Magnetic moments of Y2MnB2C2 (Ibam)

The starting structure is that of Y2MnC4 (Ibam), with the C on one of its sites replaced by B.

Method
VASP relaxed the atoms and the lattice in PBE, with PBE PAW potentials (B, C, Mn_pv, Y_sv), a 520 eV cutoff, Gaussian smearing of 0.1 eV and 6×6×6 k-points along the computed cell's own vectors. The spins are collinear and spin–orbit coupling is left out, so no moment has an orbital part. An atom's moment is the part within a sphere round it, so the atoms' moments needn't add up to the cell's. In a test, such moments on V to Ni lay typically 0.2 to 0.4 μB from measured ordered moments. In a test, a search of spin orders like the one below ended with antiparallel spins for three in four known antiferromagnets, and with parallel ones for seven in eight ferromagnets.

Computing times, on virtual CPUs of a shared Intel Xeon server
Method | k-points | Work | Runs | Total CPU time
PBE (VASP) | 6×6×6 | 1 cell of 14 atoms, relaxed | 9 | 6 h
A total includes any relaxation, mostly from another method's geometry, and further runs for band edges, spin states, other properties or references, whose cells and meshes can differ.

A machine-learned potential finds that the relaxed structure, once disturbed, distorts and gains about 40 meV per atom or more. The PBE formation energy is against the pure elements, each relaxed by the same method, and has no fitted corrections. In a test on known compounds, such values lay typically 0.05 eV per atom from measured enthalpies, and over 0.18 in one case of ten. It doesn't show whether the crystal is stable against other compounds.

Structure
The crystal is orthorhombic (Ibam). Its 14-atom cell in extended XYZ format, in Å:
14
Lattice="-3.9517 4.8929 2.6188 3.9517 -4.8929 2.6188 3.9517 4.8929 -2.6188" pbc="T T T"
B 1.254 3.656 2.619
B 2.697 1.237 0
B 2.697 -1.237 2.619
B 1.254 6.129 0
C 2.628 4.094 2.619
C 1.323 0.799 0
C 1.323 -0.799 2.619
C 2.628 5.692 0
Mn 0 0 1.309
Mn 0 0 3.928
Y 2.673 1.411 2.619
Y 1.279 3.482 0
Y 5.231 1.411 0
Y -1.279 3.482 2.619

Spin moments in μB, in the same order of atoms:
PBE: 0.00 0.00 0.00 0.00 0.00 0.00 0.00 0.00 2.60 −2.58 0.00 0.00 0.00 0.00

Results
Property | Method and value
Net spin moment of the 14-atom cell | PBE gives 0.03 μB
Formation energy | PBE gives −0.096 eV/atom
Volume | PBE gives 14.47 Å³ per atom

In PBE the state given has antiparallel spins that cancel, and no gap or one of under 0.1 eV. Its spins started with sizes of 4 μB on Mn. The crystal was first relaxed from a start with parallel spins, and two other patterns of signs were then tried at that geometry. The lower lay 65 meV per atom of Mn below the first state, so it was relaxed in its turn and is the one given. The first had parallel spins, with a net moment of 3.44 μB for this cell. An order that wasn't tried may lie lower. The relaxation kept the symmetry of the atoms and their starting spins. Any distortions of under 0.02 Å were then averaged out.